Relaxed structures: CoB

The crystal structure of CoB was changed from Cmcm to Pnma or I41/amd. The composition was held, and the atoms and the lattice relaxed within each structure's symmetry.

CoB (Cmcm), relaxed in TPSS (VASP):
{"group": "Cmcm", "cell": {"a": 2.829, "b": 7.178, "c": 3.013}, "sites": [["B", "4c", 0, 0.4264, 0.75], ["Co", "4c", 0, 0.1393, 0.75]]}

CoB (Pnma), relaxed in TPSS (VASP):
{"group": "Pnma", "cell": {"a": 5.098, "b": 3.049, "c": 3.904}, "sites": [["B", "4c", 0.0331, 0.25, 0.6261], ["Co", "4c", 0.1765, 0.25, 0.1282]]}

CoB (I41/amd), relaxed in LDA (Quantum ESPRESSO):
{"group": "I4_1/amd", "origin": 2, "cell": {"a": 2.895, "c": 14.161}, "sites": [["B", "8e", 0, 0.25, 0.2128], ["Co", "8e", 0, 0.25, 0.07]]}

CoB (I41/amd), relaxed in TPSS (VASP):
{"group": "I4_1/amd", "origin": 2, "cell": {"a": 2.921, "c": 14.373}, "sites": [["B", "8e", 0, 0.25, 0.213], ["Co", "8e", 0, 0.25, 0.0703]]}
